Relaxed structures: GdAgS2

Films of GdAgS2 with (11-20) faces were cut to different thicknesses. Each has the bulk's composition, and bare surfaces. Indices refer to the conventional cell of the ordered crystal (R3m). The in-plane lattice was held at the bulk's, and all atoms relaxed.

The (11-20) surface of GdAgS2 (R3m), 4.4 Å film, spin-polarized, relaxed in PBE (VASP):
8
Lattice="6.8632 -0.0006 0 -2.8484 7.1097 0 0 0 15.2107" pbc="T T F"
S 5.77 1.15 6.172
Gd 3.51 0.025 6.645
S 0.738 4.545 6.6
Ag 5.295 3.166 7.425
Ag 3.871 6.721 7.785
S 2.162 0.99 8.611
Gd 2.086 3.58 8.566
S 4.346 4.705 9.039

The (11-20) surface of GdAgS2 (R3m), 6.6 Å film, spin-polarized, relaxed in PBE (VASP):
12
Lattice="6.8632 -0.0006 0 -2.8484 7.1097 0 0 0 17.4215" pbc="T T F"
S 5.828 0.87 6.315
S 0.823 4.534 6.536
Gd 0.608 7.073 6.575
Ag 5.418 3.107 7.209
Ag 6.247 0.331 8.711
S 2.23 0.946 8.711
Gd 2.037 3.672 8.711
S 4.376 4.759 8.711
Ag 5.418 3.107 10.212
Gd 0.608 7.073 10.846
S 0.823 4.534 10.885
S 5.828 0.87 11.106

The (11-20) surface of GdAgS2 (R3m), 8.8 Å film, spin-polarized, relaxed in PBE (VASP):
16
Lattice="6.8632 -0.0006 0 -2.8484 7.1097 0 0 0 19.6322" pbc="T T F"
S 5.896 0.939 6.239
S 0.785 4.55 6.575
Gd 0.709 7.107 6.578
Ag 5.367 3.055 7.297
Ag 6.438 0.081 8.558
S 2.248 0.908 8.685
Gd 1.995 3.595 8.679
S 4.339 4.643 8.828
S 5.763 1.089 10.804
S 0.824 4.463 10.947
Gd 3.419 0.04 10.954
Ag 5.014 3.636 11.074
Ag 3.943 6.61 12.336
S 2.209 0.996 13.057
Gd 2.134 3.552 13.055
S 4.472 4.494 13.393
